Tetragonal CaTiS3 from first principles

CaTiS3 was modelled from SrTiO3 (I4/mcm) by replacing O by S, then replacing Sr by Ca.

How was it computed?
PBE: plane-wave DFT (GPAW), gave the structure
PBE0: hybrid DFT (VASP), at the PBE geometry
SevenNet-0+D3(BJ): machine-learned potential, relaxed for itself
r2SCAN+rVV10: meta-GGA DFT (VASP), at the PBE geometry

Computing times, on virtual CPUs of a shared server
Method | k-points | One run
PBE (GPAW) | 6×6×6 | 3.6 min on 2 CPUs
r2SCAN+rVV10 (VASP) | 6×6×6 | not given
PBE0 (VASP) | 3×3×3 | not given
SevenNet-0+D3(BJ) | n/a | under 1 s on 1 CPU
One run is the wall time to compute the 10-atom cell from scratch, at fixed geometry with those k-points, plus any analysis of its bands, orbitals and charges, which differs between methods.

A machine-learned potential finds that this structure, once disturbed, distorts and gains at least 84 meV per atom. The formation energy's elemental references include the S8 molecule.

Where are the atoms?
The crystal is tetragonal (I4/mcm). Its primitive cell in fractional coordinates:
a, b, c = 6.693, 6.693, 6.693 Å; α, β, γ = 122.46°, 122.46°, 85.8°
S 0.8323 0.3323 0.1645
S 0.3323 0.1677 0.5
S 0.6677 0.8323 0.5
S 0.1677 0.6677 0.8355
S 0.75 0.75 0
S 0.25 0.25 0
Ti 0 0 0
Ti 0.5 0.5 0
Ca 0.75 0.25 0.5
Ca 0.25 0.75 0.5

Ca has 8 S at 2.89 to 3.22 Å; Ti has 6 S at 2.40 to 2.45 Å.

What does the calculation predict?
Property | Method and value
Band gap (eV) | PBE gives 0.00, PBE0 gives 1.22, r2SCAN+rVV10 gives 0.14
Formation energy (eV/atom) | PBE gives −1.512, SevenNet-0+D3(BJ) gives −1.631
Volume per atom (Å³) | PBE gives 20.35, SevenNet-0+D3(BJ) gives 19.50

It has no band gap in PBE.

What is known of its stability?
At 0 K, SevenNet-0+D3(BJ) finds it unstable, with imaginary vibration at the zone centre (down to 96i cm⁻¹).